Relaxed structures: TiNbMo4Ru2

Films of TiNbMo4Ru2 with (10-10) faces were cut to different thicknesses. Each has the bulk's composition, and bare surfaces. Indices refer to the conventional cell of the ordered crystal (R-3m). On the cubic axes of the simpler crystal in which Ti and Nb aren't told apart, (10-10) is of the type {211}. The in-plane lattice was held at the bulk's, and all atoms relaxed.

The (10-10) surface of TiNbMo4Ru2 (R-3m), 3.8 Å film, relaxed in r2SCAN:
24
Lattice="4.4303 0 0 0 21.664 0 0 0 15.5409" pbc="T T F"
Nb 2.215 14.181 5.859
Mo 2.215 6.25 6.637
Mo 2.215 11.581 6.568
Ti 2.215 3.359 6.714
Ru 2.215 8.965 6.748
Mo 2.215 16.785 6.654
Ru 2.215 19.423 6.678
Mo 2.215 0.472 7.368
Mo 0 15.255 7.41
Ru 0 12.636 7.466
Mo 0 9.969 7.586
Nb 0 7.221 7.77
Ti 0 18.053 7.77
Mo 0 4.474 7.955
Ru 0 1.806 8.075
Mo 0 20.852 8.13
Mo 2.215 13.971 8.173
Ru 2.215 5.478 8.793
Ti 2.215 11.084 8.827
Mo 2.215 8.193 8.904
Ru 2.215 16.683 8.863
Mo 2.215 19.322 8.887
Mo 2.215 2.862 8.973
Nb 2.215 0.261 9.682

The (10-10) surface of TiNbMo4Ru2 (R-3m), 3.8 Å film, relaxed in PBEsol:
24
Lattice="4.4009 0 0 0 21.5268 0 0 0 15.5409" pbc="T T F"
Nb 2.2 14.072 5.885
Mo 2.2 11.52 6.552
Ti 2.2 3.333 6.736
Mo 2.2 6.214 6.656
Ru 2.2 8.917 6.725
Mo 2.2 16.674 6.664
Ru 2.2 19.289 6.661
Mo 2.2 0.453 7.343
Ru 0 12.574 7.447
Mo 0 15.191 7.437
Mo 0 9.914 7.554
Nb 0 7.176 7.77
Ti 0 17.939 7.77
Mo 0 4.437 7.987
Ru 0 1.777 8.094
Mo 0 20.687 8.104
Mo 2.2 13.898 8.198
Ru 2.2 5.434 8.815
Ti 2.2 11.018 8.805
Mo 2.2 8.137 8.885
Ru 2.2 16.589 8.88
Mo 2.2 19.204 8.877
Mo 2.2 2.831 8.988
Nb 2.2 0.279 9.656

The (10-10) surface of TiNbMo4Ru2 (R-3m), 5.1 Å film, relaxed in r2SCAN:
32
Lattice="4.4303 0 0 0 21.664 0 0 0 16.8113" pbc="T T F"
Mo 2.215 10.854 6.08
Nb 2.215 13.39 6.387
Mo 2.215 21.395 6.356
Ti 2.215 2.384 6.483
Ru 2.215 8.394 6.989
Mo 2.215 5.476 7.087
Mo 2.215 16.274 7.06
Ru 2.215 18.933 7.185
Mo 0 9.876 7.275
Ru 0 12.433 7.301
Ru 0 1.538 7.374
Mo 0 20.577 7.502
Mo 0 4.22 7.84
Nb 0 6.998 7.936
Mo 0 15.048 7.862
Ti 0 17.752 8.178
Ti 2.215 11.133 8.634
Nb 2.215 0.224 8.875
Mo 2.215 13.838 8.949
Mo 2.215 3.001 8.972
Mo 2.215 8.308 9.309
Ru 2.215 5.684 9.437
Ru 2.215 16.453 9.51
Mo 2.215 19.009 9.536
Ru 0 9.953 9.626
Mo 0 1.746 9.724
Mo 0 12.611 9.751
Ru 0 20.491 9.822
Ti 0 4.837 10.328
Nb 0 15.496 10.424
Mo 0 7.49 10.455
Mo 0 18.031 10.731

The (10-10) surface of TiNbMo4Ru2 (R-3m), 5.1 Å film, relaxed in PBEsol:
32
Lattice="4.4009 0 0 0 21.5268 0 0 0 16.8113" pbc="T T F"
Mo 2.2 10.754 6.138
Mo 2.2 21.322 6.331
Nb 2.2 13.288 6.417
Ti 2.2 2.397 6.482
Ru 2.2 8.298 7.02
Mo 2.2 5.409 7.064
Mo 2.2 16.176 7.059
Ru 2.2 18.842 7.142
Mo 0 9.781 7.32
Ru 0 12.335 7.32
Ru 0 1.518 7.368
Mo 0 20.454 7.458
Mo 0 4.174 7.851
Mo 0 14.95 7.857
Nb 0 6.929 7.962
Ti 0 17.649 8.136
Ti 2.2 11.053 8.675
Nb 2.2 0.246 8.85
Mo 2.2 3.002 8.961
Mo 2.2 13.752 8.954
Ru 2.2 5.657 9.443
Mo 2.2 8.249 9.354
Ru 2.2 16.368 9.491
Mo 2.2 18.921 9.492
Mo 0 1.767 9.747
Ru 0 9.861 9.669
Mo 0 12.527 9.752
Ru 0 20.404 9.791
Ti 0 4.778 10.329
Nb 0 15.414 10.394
Mo 0 7.38 10.481
Mo 0 17.949 10.673

The (10-10) surface of TiNbMo4Ru2 (R-3m), 6.4 Å film, relaxed in r2SCAN:
40
Lattice="4.4303 0 0 0 21.664 0 0 0 18.0817" pbc="T T F"
Ti 2.215 3.331 6.323
Nb 2.215 13.972 6.267
Mo 2.215 6.37 6.448
Mo 2.215 0.869 6.637
Mo 2.215 11.587 6.662
Ru 2.215 8.911 6.911
Mo 2.215 16.629 6.917
Ru 2.215 19.538 6.879
Mo 0 4.386 7.624
Nb 0 7.093 7.645
Ru 0 1.746 7.715
Mo 0 20.77 7.718
Mo 0 9.839 7.78
Ru 0 12.484 7.841
Mo 0 15.266 7.793
Ti 0 17.995 7.871
Ru 2.215 5.246 8.69
Mo 2.215 13.813 8.713
Mo 2.215 2.737 8.933
Nb 2.215 0 9.041
Ti 2.215 10.832 9.041
Mo 2.215 18.927 9.149
Mo 2.215 7.851 9.369
Ru 2.215 16.418 9.392
Ti 0 3.669 10.21
Ru 0 9.18 10.241
Mo 0 6.398 10.289
Mo 0 11.825 10.302
Mo 0 0.894 10.364
Nb 0 14.571 10.437
Ru 0 19.918 10.367
Mo 0 17.278 10.458
Ru 2.215 2.126 11.203
Mo 2.215 5.035 11.165
Ru 2.215 12.753 11.171
Mo 2.215 10.077 11.42
Mo 2.215 20.795 11.444
Mo 2.215 15.294 11.633
Nb 2.215 7.692 11.814
Ti 2.215 18.333 11.759

The (10-10) surface of TiNbMo4Ru2 (R-3m), 6.4 Å film, relaxed in PBEsol:
40
Lattice="4.4009 0 0 0 21.5268 0 0 0 18.0817" pbc="T T F"
Ti 2.2 3.329 6.342
Nb 2.2 13.92 6.301
Mo 2.2 6.328 6.462
Mo 2.2 0.842 6.654
Mo 2.2 11.511 6.691
Ru 2.2 8.851 6.896
Mo 2.2 16.544 6.915
Ru 2.2 19.425 6.891
Mo 0 4.365 7.626
Nb 0 7.06 7.649
Ru 0 1.735 7.737
Mo 0 20.635 7.714
Mo 0 9.79 7.775
Mo 0 15.173 7.799
Ru 0 12.429 7.861
Ti 0 17.874 7.877
Ru 2.2 5.216 8.697
Mo 2.2 13.717 8.749
Mo 2.2 2.725 8.92
Nb 2.2 0 9.041
Ti 2.2 10.763 9.041
Mo 2.2 18.802 9.161
Mo 2.2 7.81 9.333
Ru 2.2 16.311 9.385
Ti 0 3.653 10.204
Ru 0 9.098 10.221
Mo 0 6.354 10.283
Mo 0 11.737 10.307
Ru 0 19.792 10.345
Mo 0 0.892 10.368
Nb 0 14.466 10.433
Mo 0 17.162 10.455
Ru 2.2 2.102 11.191
Mo 2.2 4.983 11.167
Ru 2.2 12.676 11.186
Mo 2.2 10.016 11.391
Mo 2.2 20.684 11.428
Mo 2.2 15.199 11.619
Ti 2.2 18.198 11.74
Nb 2.2 7.607 11.78
